MgCdZnTe3 (P3m1)

The starting structure is that of CdTe (F-43m), with 1/3 of the Cd replaced by Zn and 1/3 of the Cd replaced by Mg in one ordered arrangement.

How was it computed?
Structure relaxed by PBE in the program VASP. Also run on that structure: the hybrid HSE06@PBE (GPAW). Relaxed separately: the machine-learned potential PET-OMAD-S+D3(BJ).

Computing times, on virtual CPUs of a shared server
Method | k-points | One run
PBE (VASP) | 6×6×1 | not given
r2SCAN+D3(BJ) (GPAW) | 6×6×1 | 5.7 min on 4 CPUs
HSE06@PBE (GPAW) | 4×4×1 | 1.8 min on 4 CPUs
PET-OMAD-S+D3(BJ) | n/a | under 1 s on 1 CPU
One run is the wall time to compute the 12-atom cell from scratch, at fixed geometry with those k-points, plus any analysis of its bands, orbitals and charges, which differs between methods.

Spin-orbit coupling is left out of the properties listed below, though the crystal holds Te.

Where are the atoms?
The crystal is trigonal (P3m1). Its primitive cell in POSCAR format:
MgCdZnTe3
1.0
4.5475 0 0
-2.2737 3.9382 0
0 0 22.3671
Mg Zn Cd Te
2 2 2 6
Direct
0 0 0.0036
0.6667 0.3333 0.3293
0.3333 0.6667 0.1665
0.3333 0.6667 0.6663
0 0 0.5028
0.6667 0.3333 0.8331
0 0 0.1298
0.3333 0.6667 0.2864
0.6667 0.3333 0.455
0 0 0.6305
0.3333 0.6667 0.786
0.6667 0.3333 0.9607

What is known of its stability?
At 0 K, PBE finds no imaginary vibration at the zone centre.

What does the calculation predict?
Property | Method and value
Band gap (eV) | PBE gives 0.90, HSE06@PBE gives 1.61
Formation energy (eV/atom) | PBE gives −0.582, PET-OMAD-S+D3(BJ) gives −0.429
Volume per atom (Å³) | PBE gives 33.38, PET-OMAD-S+D3(BJ) gives 30.60
Bulk modulus (GPa) | PBE gives 37, PET-OMAD-S+D3(BJ) gives 45
Harmonic-mean electron mass (m_e) | PBE gives 0.094
Harmonic-mean hole mass (m_e) | PBE gives 0.25

In PBE the gap is direct; the valence edge is mainly Te p; the conduction edge is mainly Zn s and Te s.